Relaxed structures: CsCaN3O6

In CsCaN3O6, one Cs atom in 4 was replaced by K or Rb. All runs used one cell of 44 atoms, in which the atoms and the lattice relaxed.

CsCaN3O6 (R3), relaxed in HSE06:
{"group": "R3", "cell": {"a": 7.923, "c": 9.697}, "sites": [["Ca", "3a", 0, 0, 0.5328], ["Cs", "3a", 0, 0, 0.0014], ["N", "9b", 0.0442, 0.5388, 0.0203], ["O", "9b", 0.0271, 0.4397, 0.9169], ["O", "9b", 0.1102, 0.6771, 0.3804]]}

CsCaN3O6 (R3), relaxed in PBEsol:
{"group": "R3", "cell": {"a": 7.797, "c": 9.556}, "sites": [["Ca", "3a", 0, 0, 0.5316], ["Cs", "3a", 0, 0, 0.0009], ["N", "9b", 0.0464, 0.5408, 0.021], ["O", "9b", 0.0283, 0.4392, 0.9145], ["O", "9b", 0.1082, 0.6731, 0.3826]]}

CsCaN3O6 (R3), relaxed in r2SCAN+D3(BJ):
{"group": "R3", "cell": {"a": 7.762, "c": 9.551}, "sites": [["Ca", "3a", 0, 0, 0.5339], ["Cs", "3a", 0, 0, 0.999], ["N", "9b", 0.0485, 0.541, 0.0206], ["O", "9b", 0.0289, 0.4382, 0.9146], ["O", "9b", 0.1075, 0.6745, 0.3828]]}

CsCaN3O6 (R3), relaxed in HISS+SOC:
{"group": "R3", "cell": {"a": 7.863, "c": 9.637}, "sites": [["Ca", "3a", 0, 0, 0.5339], ["Cs", "3a", 0, 0, 0.0008], ["N", "9b", 0.0446, 0.5386, 0.02], ["O", "9b", 0.027, 0.4402, 0.9164], ["O", "9b", 0.1099, 0.678, 0.381]]}

K substituting for Cs in CsCaN3O6 (R3), 1 in 4, relaxed in HSE06:
{"group": "R3", "cell": {"a": 15.758, "c": 9.644}, "sites": [["Ca", "3a", 0, 0, 0.535], ["Ca", "9b", 0.0005, 0.5007, 0.5318], ["Cs", "9b", 0.1657, 0.3334, 0.3348], ["K", "3a", 0, 0, 0.0251], ["N", "9b", 0.0851, 0.6892, 0.6867], ["N", "9b", 0.0853, 0.1881, 0.6893], ["N", "9b", 0.1064, 0.4175, 0.6861], ["N", "9b", 0.1425, 0.0627, 0.3507], ["O", "9b", 0.0041, 0.6161, 0.7133], ["O", "9b", 0.005, 0.1157, 0.7188], ["O", "9b", 0.0478, 0.2132, 0.0408], ["O", "9b", 0.0519, 0.3736, 0.5869], ["O", "9b", 0.0541, 0.8748, 0.5837], ["O", "9b", 0.1265, 0.6819, 0.5822], ["O", "9b", 0.1493, 0.1081, 0.2426], ["O", "9b", 0.1746, 0.45, 0.0483]]}

K substituting for Cs in CsCaN3O6 (R3), 1 in 4, relaxed in PBEsol:
{"group": "R3", "cell": {"a": 15.524, "c": 9.5}, "sites": [["Ca", "3a", 0, 0, 0.5336], ["Ca", "9b", 0.0002, 0.5005, 0.5309], ["Cs", "9b", 0.1657, 0.3334, 0.3344], ["K", "3a", 0, 0, 0.0235], ["N", "9b", 0.0847, 0.6899, 0.6876], ["N", "9b", 0.0852, 0.189, 0.6902], ["N", "9b", 0.1073, 0.4174, 0.6867], ["N", "9b", 0.1415, 0.0616, 0.3515], ["O", "9b", 0.0017, 0.6147, 0.7156], ["O", "9b", 0.0028, 0.1144, 0.7206], ["O", "9b", 0.049, 0.2123, 0.0421], ["O", "9b", 0.0514, 0.3722, 0.5848], ["O", "9b", 0.0539, 0.8738, 0.5816], ["O", "9b", 0.1268, 0.6823, 0.5798], ["O", "9b", 0.1492, 0.1085, 0.2404], ["O", "9b", 0.1723, 0.4491, 0.0508]]}

K substituting for Cs in CsCaN3O6 (R3), 1 in 4, relaxed in r2SCAN:
{"group": "R3", "cell": {"a": 15.545, "c": 9.517}, "sites": [["Ca", "3a", 0, 0, 0.5356], ["Ca", "9b", 0.1662, 0.8329, 0.8661], ["Cs", "9b", 0.0004, 0.4989, 0.9997], ["K", "3a", 0, 0, 0.0132], ["N", "9b", 0.0851, 0.1889, 0.6914], ["N", "9b", 0.0853, 0.6905, 0.6871], ["N", "9b", 0.1075, 0.4173, 0.6865], ["N", "9b", 0.1405, 0.0619, 0.3503], ["O", "9b", 0.0022, 0.6158, 0.7148], ["O", "9b", 0.0036, 0.1141, 0.7235], ["O", "9b", 0.0483, 0.212, 0.0419], ["O", "9b", 0.0513, 0.3723, 0.5853], ["O", "9b", 0.0544, 0.8747, 0.5826], ["O", "9b", 0.1276, 0.6821, 0.5808], ["O", "9b", 0.1487, 0.1088, 0.2396], ["O", "9b", 0.1738, 0.4505, 0.0501]]}

K substituting for Cs in CsCaN3O6 (R3), 1 in 4, relaxed in r2SCAN+D3(BJ):
{"group": "R3", "cell": {"a": 15.44, "c": 9.468}, "sites": [["Ca", "3a", 0, 0, 0.5363], ["Ca", "9b", 0.1664, 0.8329, 0.8669], ["Cs", "9b", 0.0004, 0.4989, 0.9989], ["K", "3a", 0, 0, 0.0099], ["N", "9b", 0.0854, 0.1895, 0.6919], ["N", "9b", 0.0862, 0.6914, 0.6869], ["N", "9b", 0.1079, 0.417, 0.6866], ["N", "9b", 0.1396, 0.0617, 0.3501], ["O", "9b", 0.0024, 0.6165, 0.7151], ["O", "9b", 0.0035, 0.1142, 0.7245], ["O", "9b", 0.0481, 0.2114, 0.0422], ["O", "9b", 0.0512, 0.3717, 0.5849], ["O", "9b", 0.0543, 0.8741, 0.5826], ["O", "9b", 0.1287, 0.6825, 0.5804], ["O", "9b", 0.1482, 0.1091, 0.239], ["O", "9b", 0.1739, 0.4512, 0.0505]]}

K substituting for Cs in CsCaN3O6 (R3), 1 in 4, relaxed in HISS+SOC:
{"group": "R3", "cell": {"a": 15.646, "c": 9.578}, "sites": [["Ca", "3a", 0, 0, 0.536], ["Ca", "9b", 0.0003, 0.5006, 0.5331], ["Cs", "9b", 0.1658, 0.3335, 0.3342], ["K", "3a", 0, 0, 0.0227], ["N", "9b", 0.0853, 0.6894, 0.6864], ["N", "9b", 0.0855, 0.1883, 0.6891], ["N", "9b", 0.1063, 0.4172, 0.6858], ["N", "9b", 0.1423, 0.0626, 0.3504], ["O", "9b", 0.0044, 0.6167, 0.7136], ["O", "9b", 0.0053, 0.1162, 0.7191], ["O", "9b", 0.0475, 0.2135, 0.0413], ["O", "9b", 0.0523, 0.3736, 0.5864], ["O", "9b", 0.0543, 0.8748, 0.5835], ["O", "9b", 0.1264, 0.6819, 0.5821], ["O", "9b", 0.1494, 0.1081, 0.2426], ["O", "9b", 0.1747, 0.4507, 0.0485]]}

Rb substituting for Cs in CsCaN3O6 (R3), 1 in 4, relaxed in HSE06:
{"group": "R3", "cell": {"a": 15.792, "c": 9.654}, "sites": [["Ca", "3a", 0, 0, 0.5341], ["Ca", "9b", 0.0001, 0.5002, 0.5324], ["Cs", "9b", 0.0001, 0.4993, 0.0013], ["N", "9b", 0.0853, 0.1881, 0.6893], ["N", "9b", 0.0857, 0.6891, 0.6868], ["N", "9b", 0.1046, 0.4157, 0.6863], ["N", "9b", 0.1432, 0.0634, 0.3518], ["O", "9b", 0.0045, 0.6167, 0.7132], ["O", "9b", 0.0053, 0.1155, 0.719], ["O", "9b", 0.0487, 0.2172, 0.0437], ["O", "9b", 0.0523, 0.373, 0.5851], ["O", "9b", 0.0545, 0.875, 0.5837], ["O", "9b", 0.1271, 0.6811, 0.5831], ["O", "9b", 0.1508, 0.1104, 0.2453], ["O", "9b", 0.1737, 0.4503, 0.0481], ["Rb", "3a", 0, 0, 0.0066]]}

Rb substituting for Cs in CsCaN3O6 (R3), 1 in 4, relaxed in PBEsol:
{"group": "R3", "cell": {"a": 15.556, "c": 9.508}, "sites": [["Ca", "3a", 0, 0, 0.5328], ["Ca", "9b", 0.1665, 0.8331, 0.8646], ["Cs", "9b", 0.0001, 0.4993, 0.0009], ["N", "9b", 0.0853, 0.1891, 0.6901], ["N", "9b", 0.0854, 0.6899, 0.6876], ["N", "9b", 0.1056, 0.4157, 0.6871], ["N", "9b", 0.1422, 0.0623, 0.3526], ["O", "9b", 0.0022, 0.6153, 0.7154], ["O", "9b", 0.0031, 0.1143, 0.7205], ["O", "9b", 0.0499, 0.2163, 0.0454], ["O", "9b", 0.0518, 0.372, 0.5829], ["O", "9b", 0.0541, 0.8738, 0.5816], ["O", "9b", 0.1276, 0.6815, 0.5807], ["O", "9b", 0.1506, 0.1108, 0.2432], ["O", "9b", 0.1715, 0.4493, 0.0503], ["Rb", "3a", 0, 0, 0.0062]]}

Rb substituting for Cs in CsCaN3O6 (R3), 1 in 4, relaxed in r2SCAN:
{"group": "R3", "cell": {"a": 15.574, "c": 9.544}, "sites": [["Ca", "3a", 0, 0, 0.5348], ["Ca", "9b", 0.1665, 0.8331, 0.8664], ["Cs", "9b", 0.0003, 0.4994, 0.9996], ["N", "9b", 0.0856, 0.1893, 0.6902], ["N", "9b", 0.0861, 0.6904, 0.6872], ["N", "9b", 0.1057, 0.4154, 0.6867], ["N", "9b", 0.1415, 0.0625, 0.3518], ["O", "9b", 0.0029, 0.6163, 0.7147], ["O", "9b", 0.0039, 0.1148, 0.7215], ["O", "9b", 0.0491, 0.2159, 0.0451], ["O", "9b", 0.0517, 0.3719, 0.5834], ["O", "9b", 0.0539, 0.8739, 0.5823], ["O", "9b", 0.1284, 0.6813, 0.5816], ["O", "9b", 0.1503, 0.111, 0.2431], ["O", "9b", 0.1726, 0.4503, 0.0498], ["Rb", "3a", 0, 0, 0.0027]]}

Rb substituting for Cs in CsCaN3O6 (R3), 1 in 4, relaxed in r2SCAN+D3(BJ):
{"group": "R3", "cell": {"a": 15.47, "c": 9.499}, "sites": [["Ca", "3a", 0, 0, 0.5353], ["Ca", "9b", 0.1666, 0.8331, 0.8671], ["Cs", "9b", 0.0002, 0.4993, 0.9989], ["N", "9b", 0.0861, 0.19, 0.6903], ["N", "9b", 0.0869, 0.6913, 0.6871], ["N", "9b", 0.106, 0.4149, 0.6868], ["N", "9b", 0.1407, 0.0623, 0.3517], ["O", "9b", 0.003, 0.6169, 0.7151], ["O", "9b", 0.0039, 0.1151, 0.7222], ["O", "9b", 0.0487, 0.2154, 0.0455], ["O", "9b", 0.0515, 0.3712, 0.5831], ["O", "9b", 0.0537, 0.8733, 0.582], ["O", "9b", 0.1293, 0.6817, 0.5813], ["O", "9b", 0.1498, 0.1113, 0.2425], ["O", "9b", 0.1726, 0.4508, 0.0503], ["Rb", "3a", 0, 0, 0.0016]]}

Rb substituting for Cs in CsCaN3O6 (R3), 1 in 4, relaxed in HISS+SOC:
{"group": "R3", "cell": {"a": 15.682, "c": 9.587}, "sites": [["Ca", "3a", 0, 0, 0.5351], ["Ca", "9b", 0, 0.5002, 0.5336], ["Cs", "9b", 0.0001, 0.4994, 0.0008], ["N", "9b", 0.0856, 0.1883, 0.6889], ["N", "9b", 0.0859, 0.6893, 0.6865], ["N", "9b", 0.1046, 0.4155, 0.686], ["N", "9b", 0.143, 0.0634, 0.3516], ["O", "9b", 0.0049, 0.6172, 0.7136], ["O", "9b", 0.0056, 0.1161, 0.7189], ["O", "9b", 0.0482, 0.2172, 0.0442], ["O", "9b", 0.0525, 0.3732, 0.5847], ["O", "9b", 0.0544, 0.8748, 0.5836], ["O", "9b", 0.127, 0.681, 0.5828], ["O", "9b", 0.151, 0.1105, 0.2455], ["O", "9b", 0.1739, 0.4509, 0.0483], ["Rb", "3a", 0, 0, 0.006]]}
